Relaxed structures: Hf4Sn2SiGeO16

A uniaxial stress strained Hf4Sn2SiGeO16 along [010]. Positive strain is tensile. Indices refer to the conventional cell of the ordered crystal (Pmmm). The atoms and the rest of the lattice relaxed, so that the only stress is the imposed one.

Hf4Sn2SiGeO16 (Pmmm), relaxed in PBE (GPAW):
{"group": "Pmmm", "cell": {"a": 6.264, "b": 6.706, "c": 6.737}, "sites": [["Ge", "1c", 0, 0, 0.5], ["Hf", "2i", 0.2527, 0, 0], ["Hf", "2l", 0.2514, 0.5, 0.5], ["O", "2m", 0, 0.1989, 0], ["O", "2n", 0, 0.2958, 0.5], ["O", "2o", 0.5, 0.2112, 0], ["O", "2p", 0.5, 0.3005, 0.5], ["O", "4w", 0.2322, 0, 0.3115], ["O", "4x", 0.2807, 0.5, 0.1835], ["Si", "1f", 0.5, 0.5, 0], ["Sn", "1d", 0.5, 0, 0.5], ["Sn", "1e", 0, 0.5, 0]]}

Hf4Sn2SiGeO16 (Pmmm), -1% uniaxial strain along [010], relaxed in PBE (GPAW):
{"group": "Pmmm", "cell": {"a": 6.291, "b": 6.639, "c": 6.734}, "sites": [["Ge", "1c", 0, 0, 0.5], ["Hf", "2i", 0.2529, 0, 0], ["Hf", "2l", 0.2512, 0.5, 0.5], ["O", "2m", 0, 0.1983, 0], ["O", "2n", 0, 0.2953, 0.5], ["O", "2o", 0.5, 0.2123, 0], ["O", "2p", 0.5, 0.301, 0.5], ["O", "4w", 0.2324, 0, 0.3113], ["O", "4x", 0.2803, 0.5, 0.1838], ["Si", "1f", 0.5, 0.5, 0], ["Sn", "1d", 0.5, 0, 0.5], ["Sn", "1e", 0, 0.5, 0]]}

Hf4Sn2SiGeO16 (Pmmm), -0.5% uniaxial strain along [010], relaxed in PBE (GPAW):
{"group": "Pmmm", "cell": {"a": 6.277, "b": 6.672, "c": 6.735}, "sites": [["Ge", "1c", 0, 0, 0.5], ["Hf", "2i", 0.2528, 0, 0], ["Hf", "2l", 0.2513, 0.5, 0.5], ["O", "2m", 0, 0.1986, 0], ["O", "2n", 0, 0.2955, 0.5], ["O", "2o", 0.5, 0.2118, 0], ["O", "2p", 0.5, 0.3007, 0.5], ["O", "4w", 0.2323, 0, 0.3114], ["O", "4x", 0.2805, 0.5, 0.1837], ["Si", "1f", 0.5, 0.5, 0], ["Sn", "1d", 0.5, 0, 0.5], ["Sn", "1e", 0, 0.5, 0]]}

Hf4Sn2SiGeO16 (Pmmm), +0.5% uniaxial strain along [010], relaxed in PBE (GPAW):
{"group": "Pmmm", "cell": {"a": 6.252, "b": 6.739, "c": 6.739}, "sites": [["Ge", "1e", 0, 0.5, 0], ["Hf", "2i", 0.2525, 0, 0], ["Hf", "2l", 0.2514, 0.5, 0.5], ["O", "2q", 0, 0, 0.1991], ["O", "2r", 0, 0.5, 0.2962], ["O", "2s", 0.5, 0, 0.2106], ["O", "2t", 0.5, 0.5, 0.3003], ["O", "4y", 0.232, 0.3116, 0], ["O", "4z", 0.2809, 0.1833, 0.5], ["Si", "1d", 0.5, 0, 0.5], ["Sn", "1c", 0, 0, 0.5], ["Sn", "1f", 0.5, 0.5, 0]]}

Hf4Sn2SiGeO16 (Pmmm), +1% uniaxial strain along [010], relaxed in PBE (GPAW):
{"group": "Pmmm", "cell": {"a": 6.24, "b": 6.74, "c": 6.773}, "sites": [["Ge", "1e", 0, 0.5, 0], ["Hf", "2i", 0.2524, 0, 0], ["Hf", "2l", 0.2515, 0.5, 0.5], ["O", "2q", 0, 0, 0.1994], ["O", "2r", 0, 0.5, 0.2965], ["O", "2s", 0.5, 0, 0.2099], ["O", "2t", 0.5, 0.5, 0.3001], ["O", "4y", 0.2319, 0.3117, 0], ["O", "4z", 0.2812, 0.1832, 0.5], ["Si", "1d", 0.5, 0, 0.5], ["Sn", "1c", 0, 0, 0.5], ["Sn", "1f", 0.5, 0.5, 0]]}

Hf4Sn2SiGeO16 (Pmmm), +1% uniaxial strain along [010], other dimensions held, relaxed in PBE (GPAW):
{"group": "Pmmm", "cell": {"a": 6.264, "b": 6.737, "c": 6.773}, "sites": [["Ge", "1e", 0, 0.5, 0], ["Hf", "2i", 0.2524, 0, 0], ["Hf", "2l", 0.2516, 0.5, 0.5], ["O", "2q", 0, 0, 0.1992], ["O", "2r", 0, 0.5, 0.2969], ["O", "2s", 0.5, 0, 0.2095], ["O", "2t", 0.5, 0.5, 0.3003], ["O", "4y", 0.2318, 0.3118, 0], ["O", "4z", 0.2814, 0.1831, 0.5], ["Si", "1d", 0.5, 0, 0.5], ["Sn", "1c", 0, 0, 0.5], ["Sn", "1f", 0.5, 0.5, 0]]}
